Relaxed structures: RhSn2

Superlattices of RhSn2 and RhPb2 were built with (100) interfaces. Each has n planes of Sn and then n of Pb, and n was varied. Each stands free: its atoms and lattice relaxed, so the two kinds of layer share one in-plane lattice. The two pure crystals are given unstrained, in the same structure.

RhSn2 (Cmce), relaxed in r2SCAN (VASP):
{"group": "Cmce", "cell": {"a": 12.324, "b": 6.328, "c": 6.327}, "sites": [["Rh", "8d", 0.1182, 0, 0], ["Sn", "8e", 0.25, 0.247, 0.75], ["Sn", "8f", 0, 0.1637, 0.3365]]}

RhSn2 (Cmce), relaxed in PBEsol (Quantum ESPRESSO):
{"group": "Cmce", "cell": {"a": 12.231, "b": 6.29, "c": 6.288}, "sites": [["Rh", "8d", 0.1177, 0, 0], ["Sn", "8e", 0.25, 0.2449, 0.75], ["Sn", "8f", 0, 0.1633, 0.3368]]}

RhSnPb (Cmce), 1 + 1 superlattice, relaxed in PBEsol (Quantum ESPRESSO):
{"group": "Cmce", "cell": {"a": 12.659, "b": 6.378, "c": 6.38}, "sites": [["Pb", "8e", 0.25, 0.2348, 0.25], ["Rh", "8d", 0.11, 0, 0], ["Sn", "8f", 0, 0.1642, 0.6645]]}

RhSnPb (Pba2), 2 + 2 superlattice, relaxed in PBEsol (Quantum ESPRESSO):
{"group": "Pba2", "cell": {"a": 6.406, "b": 6.414, "c": 12.481}, "sites": [["Pb", "4c", 0.1671, 0.8328, 0.4963], ["Pb", "4c", 0.2489, 0.2322, 0.7538], ["Rh", "2a", 0, 0, 0.121], ["Rh", "2a", 0, 0, 0.8958], ["Rh", "2b", 0, 0.5, 0.3707], ["Rh", "2b", 0, 0.5, 0.612], ["Sn", "4c", 0.1626, 0.3376, 0.004], ["Sn", "4c", 0.2497, 0.2439, 0.2461]]}

RhPb2 (Cmce), relaxed in r2SCAN (VASP):
{"group": "Cmce", "cell": {"a": 12.877, "b": 6.586, "c": 6.584}, "sites": [["Pb", "8e", 0.25, 0.2288, 0.75], ["Pb", "8f", 0, 0.1668, 0.3324], ["Rh", "8d", 0.1137, 0, 0]]}

RhPb2 (Cmce), relaxed in PBEsol (Quantum ESPRESSO):
{"group": "Cmce", "cell": {"a": 12.744, "b": 6.526, "c": 6.524}, "sites": [["Pb", "8e", 0.25, 0.2289, 0.75], ["Pb", "8f", 0, 0.1664, 0.333], ["Rh", "8d", 0.1136, 0, 0]]}
